Relaxed structures: Ta3AlC2

In Ta3AlC2, one Al atom in 8 was replaced by Mg or Bi. All runs used one cell of 48 atoms, in which the atoms and the lattice relaxed.

Ta3AlC2 (P63/mmc), relaxed in HSEsol:
{"group": "P6_3/mmc", "cell": {"a": 3.064, "c": 19.075}, "sites": [["Al", "2b", 0, 0, 0.25], ["C", "4f", "1/3", "2/3", 0.5681], ["Ta", "2a", 0, 0, 0], ["Ta", "4f", "1/3", "2/3", 0.1339]]}

Mg substituting for Al in Ta3AlC2 (P63/mmc), 1 in 8, relaxed in r2SCAN:
{"group": "P-6m2", "cell": {"a": 6.183, "c": 19.272}, "sites": [["Al", "1b", 0, 0, 0.5], ["Al", "3j", 0.005, 0.5025, 0], ["Al", "3k", 0.5001, 0.0003, 0.5], ["C", "2h", "1/3", "2/3", 0.1833], ["C", "2i", "2/3", "1/3", 0.3193], ["C", "6n", 0.1666, 0.3332, 0.3192], ["C", "6n", 0.334, 0.167, 0.1831], ["Mg", "1a", 0, 0, 0], ["Ta", "2g", 0, 0, 0.251], ["Ta", "2h", "1/3", "2/3", 0.3849], ["Ta", "2i", "2/3", "1/3", 0.1168], ["Ta", "6n", 0.1675, 0.335, 0.1186], ["Ta", "6n", 0.3333, 0.1667, 0.3849], ["Ta", "6n", 0.5001, 0.0003, 0.2509]]}

Mg substituting for Al in Ta3AlC2 (P63/mmc), 1 in 8, relaxed in PBEsol:
{"group": "P-6m2", "cell": {"a": 6.157, "c": 19.193}, "sites": [["Al", "1b", 0, 0, 0.5], ["Al", "3j", 0.0045, 0.5023, 0], ["Al", "3k", 0.5001, 0.0001, 0.5], ["C", "2h", "1/3", "2/3", 0.1831], ["C", "2i", "2/3", "1/3", 0.3194], ["C", "6n", 0.1666, 0.3332, 0.3193], ["C", "6n", 0.3341, 0.167, 0.1829], ["Mg", "1a", 0, 0, 0], ["Ta", "2g", 0, 0, 0.251], ["Ta", "2h", "1/3", "2/3", 0.3845], ["Ta", "2i", "2/3", "1/3", 0.1172], ["Ta", "6n", 0.1675, 0.3351, 0.1189], ["Ta", "6n", 0.3333, 0.1667, 0.3845], ["Ta", "6n", 0.5001, 0.0003, 0.251]]}

Mg substituting for Al in Ta3AlC2 (P63/mmc), 1 in 8, relaxed in HSE06:
{"group": "P-6m2", "cell": {"a": 6.169, "c": 19.232}, "sites": [["Al", "1b", 0, 0, 0.5], ["Al", "3j", 0.0046, 0.5023, 0], ["Al", "3k", 0.5002, 0.0004, 0.5], ["C", "2h", "1/3", "2/3", 0.1834], ["C", "2i", "2/3", "1/3", 0.3191], ["C", "6n", 0.1666, 0.3333, 0.319], ["C", "6n", 0.3339, 0.167, 0.1833], ["Mg", "1a", 0, 0, 0], ["Ta", "2g", 0, 0, 0.251], ["Ta", "2h", "1/3", "2/3", 0.3847], ["Ta", "2i", "2/3", "1/3", 0.1171], ["Ta", "6n", 0.1675, 0.335, 0.1188], ["Ta", "6n", 0.3333, 0.1667, 0.3846], ["Ta", "6n", 0.5001, 0.0002, 0.2509]]}

Mg substituting for Al in Ta3AlC2 (P63/mmc), 1 in 8, relaxed in HSEsol:
{"group": "P-6m2", "cell": {"a": 6.136, "c": 19.14}, "sites": [["Al", "1b", 0, 0, 0.5], ["Al", "3j", 0.0047, 0.5023, 0], ["Al", "3k", 0.0001, 0.5, 0.5], ["C", "2h", "1/3", "2/3", 0.1834], ["C", "2i", "2/3", "1/3", 0.3192], ["C", "6n", 0.1666, 0.3332, 0.3191], ["C", "6n", 0.334, 0.167, 0.1832], ["Mg", "1a", 0, 0, 0], ["Ta", "2g", 0, 0, 0.251], ["Ta", "2h", "1/3", "2/3", 0.3846], ["Ta", "2i", "2/3", "1/3", 0.117], ["Ta", "6n", 0.1675, 0.335, 0.1188], ["Ta", "6n", 0.3333, 0.1666, 0.3847], ["Ta", "6n", 0.5002, 0.0004, 0.2509]]}

Bi substituting for Al in Ta3AlC2 (P63/mmc), 1 in 8, relaxed in r2SCAN:
{"group": "P-6m2", "cell": {"a": 6.2, "c": 19.269}, "sites": [["Al", "1b", 0, 0, 0.5], ["Al", "3j", 0.003, 0.5015, 0], ["Al", "3k", 0.0004, 0.5002, 0.5], ["Bi", "1a", 0, 0, 0], ["C", "2h", "1/3", "2/3", 0.1839], ["C", "2i", "2/3", "1/3", 0.3199], ["C", "6n", 0.1667, 0.3333, 0.3196], ["C", "6n", 0.3342, 0.1671, 0.184], ["Ta", "2g", 0, 0, 0.2524], ["Ta", "2h", "1/3", "2/3", 0.3845], ["Ta", "2i", "2/3", "1/3", 0.1166], ["Ta", "6n", 0.1678, 0.3355, 0.1194], ["Ta", "6n", 0.3334, 0.1667, 0.3848], ["Ta", "6n", 0.5008, 0.0016, 0.252]]}

Bi substituting for Al in Ta3AlC2 (P63/mmc), 1 in 8, relaxed in PBEsol:
{"group": "P-6m2", "cell": {"a": 6.175, "c": 19.18}, "sites": [["Al", "1b", 0, 0, 0.5], ["Al", "3j", 0.0014, 0.5007, 0], ["Al", "3k", 0.0003, 0.5002, 0.5], ["Bi", "1a", 0, 0, 0], ["C", "2h", "1/3", "2/3", 0.1838], ["C", "2i", "2/3", "1/3", 0.32], ["C", "6n", 0.1666, 0.3333, 0.3197], ["C", "6n", 0.3342, 0.1671, 0.1838], ["Ta", "2g", 0, 0, 0.2522], ["Ta", "2h", "1/3", "2/3", 0.3842], ["Ta", "2i", "2/3", "1/3", 0.1171], ["Ta", "6n", 0.1678, 0.3357, 0.1195], ["Ta", "6n", 0.3334, 0.1667, 0.3845], ["Ta", "6n", 0.5007, 0.0014, 0.252]]}

Bi substituting for Al in Ta3AlC2 (P63/mmc), 1 in 8, relaxed in HSE06:
{"group": "P-6m2", "cell": {"a": 6.187, "c": 19.227}, "sites": [["Al", "1b", 0, 0, 0.5], ["Al", "3j", 0.0018, 0.5009, 0], ["Al", "3k", 0.0008, 0.5004, 0.5], ["Bi", "1a", 0, 0, 0], ["C", "2h", "1/3", "2/3", 0.1839], ["C", "2i", "2/3", "1/3", 0.3197], ["C", "6n", 0.1667, 0.3333, 0.3194], ["C", "6n", 0.3341, 0.167, 0.184], ["Ta", "2g", 0, 0, 0.2523], ["Ta", "2h", "1/3", "2/3", 0.3841], ["Ta", "2i", "2/3", "1/3", 0.1169], ["Ta", "6n", 0.1676, 0.3352, 0.1195], ["Ta", "6n", 0.3334, 0.1667, 0.3845], ["Ta", "6n", 0.5008, 0.0017, 0.2519]]}

Bi substituting for Al in Ta3AlC2 (P63/mmc), 1 in 8, relaxed in HSEsol:
{"group": "P-6m2", "cell": {"a": 6.155, "c": 19.126}, "sites": [["Al", "1b", 0, 0, 0.5], ["Al", "3j", 0.0009, 0.5004, 0], ["Al", "3k", 0.0003, 0.5002, 0.5], ["Bi", "1a", 0, 0, 0], ["C", "2h", "1/3", "2/3", 0.1837], ["C", "2i", "2/3", "1/3", 0.3196], ["C", "6n", 0.1667, 0.3334, 0.3194], ["C", "6n", 0.3339, 0.167, 0.1839], ["Ta", "2g", 0, 0, 0.2522], ["Ta", "2h", "1/3", "2/3", 0.3841], ["Ta", "2i", "2/3", "1/3", 0.117], ["Ta", "6n", 0.1676, 0.3351, 0.1192], ["Ta", "6n", 0.3334, 0.1667, 0.3844], ["Ta", "6n", 0.5006, 0.0012, 0.2519]]}
